Hf5ScMn2Ru4 (I4/mmm)

This crystal was built from Sc3MnRu2 (P4/mmm) by replacing 83.3% of the Sc by Hf in an ordered pattern.

The geometry is from PBEsol (VASP, 500 eV cutoff) under symmetry constraints. Single-point runs followed with r2SCAN (VASP). Values from the machine-learned potential MACE-MPA-0 follow a separate relaxation.

Computing times, on virtual CPUs of a shared Intel Xeon server
Method | k-points | One run
PBEsol (VASP) | 7×7×7 | not given
r2SCAN (VASP) | 7×7×7 | not given
MACE-MPA-0 | n/a | under 1 s on 1 CPU
PBEsol+DMFT (w2dynamics) | 8×8×8 | 23 min on 8 CPUs
One run is the wall time to compute the 12-atom cell from scratch, at fixed geometry with those k-points, plus any analysis of its bands, orbitals and charges, which differs between methods. DMFT's k-points and times are for primitive cells, which can have fewer atoms, and one run covers its bands and all the iterations of its loop.

The formation energy's elemental references include antiferromagnetic fcc Mn. The density of states is a broadened average over interpolated bands, and can be 20% or more from the value at the Fermi level itself. Bulk Hf5ScMn2Ru4 was computed with parallel spins. At its relaxed geometry under PBEsol, one antiparallel start ends about 35 meV per magnetic atom higher, and no other order was tried.

Formation energy (eV/atom): PBEsol gives −0.557, MACE-MPA-0 gives −0.596
Spin moment per atom (μB): PBEsol gives 0.10, r2SCAN gives 0.12
Volume per atom (Å³): PBEsol gives 15.93, MACE-MPA-0 gives 16.58
Bulk modulus (GPa): MACE-MPA-0 gives 161
Density of states within 0.4 eV of E_F (states/eV per atom): PBEsol gives 0.66, r2SCAN gives 0.55

It has no band gap in PBEsol. Dynamical mean-field theory (PBEsol+DMFT in w2dynamics; U = 6 eV and J = 0.76 eV on Mn d; U = 4.7 eV and J = 0.62 eV on Ru d) describes the paramagnet at 600 K. Such results depend on U and J. The paramagnet is a Fermi liquid. It has a mass enhancement of 1.5 and unscreened d moments of up to 0.8 μB.

At 0 K, MACE-MPA-0 finds no imaginary vibration in a supercell of 48 atoms. Its PBEsol energy of mixing from Sc3MnRu2 and Hf3MnRu2 in the P4/mmm structure is −11 meV/atom.

The crystal is tetragonal, I4/mmm (No. 139), with a = 4.481 Å, c = 19.043 Å. Its sites are Hf 2a (0, 0, 0), 4e (0, 0, 0.1690), 4e (0, 0, 0.3320); Sc 2b (0, 0, 1/2); Mn 4d (0, 1/2, 1/4); Ru 8g (0, 1/2, 0.0847).